Relaxed structures: WMo3

Films of WMo3 with (010) faces were cut to different thicknesses. Each has the bulk's composition, and bare surfaces. Indices refer to the conventional cell of the ordered crystal (Cmmm). On the cubic axes of the simpler crystal in which Mo and W aren't told apart, (010) is of the type {110}. The in-plane lattice was held at the bulk's, and all atoms relaxed.

WMo3 (Cmmm), relaxed in PBE (VASP):
{"group": "Cmmm", "cell": {"a": 3.168, "b": 4.474, "c": 8.974}, "sites": [["Mo", "2c", 0, 0.5, 0.5], ["Mo", "4k", 0, 0, 0.2507], ["W", "2b", 0, 0.5, 0]]}

The (010) surface of WMo3 (Cmmm), 4.5 Å film, relaxed in PBE (VASP):
8
Lattice="8.9736 0 0 0 3.1682 0 0 0 15.2372" pbc="T T F"
W 0 0 6.586
Mo 4.487 0 6.632
Mo 2.223 1.584 6.607
Mo 6.751 1.584 6.607
Mo 2.223 0 8.631
Mo 6.751 0 8.631
Mo 4.487 1.584 8.605
W 0 1.584 8.651

The (010) surface of WMo3 (Cmmm), 6.7 Å film, relaxed in PBE (VASP):
12
Lattice="8.9736 0 0 0 3.1682 0 0 0 17.4744" pbc="T T F"
W 0 0 6.564
Mo 4.487 0 6.591
Mo 2.234 1.584 6.579
Mo 6.74 1.584 6.579
Mo 2.249 0 8.737
Mo 6.725 0 8.737
W 0 1.584 8.737
Mo 4.487 1.584 8.737
W 0 0 10.91
Mo 4.487 0 10.883
Mo 2.234 1.584 10.896
Mo 6.74 1.584 10.896

The (010) surface of WMo3 (Cmmm), 8.9 Å film, relaxed in PBE (VASP):
16
Lattice="8.9736 0 0 0 3.1682 0 0 0 19.7116" pbc="T T F"
W 0 0 6.566
Mo 4.487 0 6.595
Mo 2.232 1.584 6.571
Mo 6.741 1.584 6.571
Mo 2.245 0 8.723
Mo 6.728 0 8.723
W 0 1.584 8.73
Mo 4.487 1.584 8.725
W 0 0 10.981
Mo 4.487 0 10.986
Mo 2.245 1.584 10.989
Mo 6.728 1.584 10.989
Mo 2.232 0 13.14
Mo 6.741 0 13.14
W 0 1.584 13.146
Mo 4.487 1.584 13.116
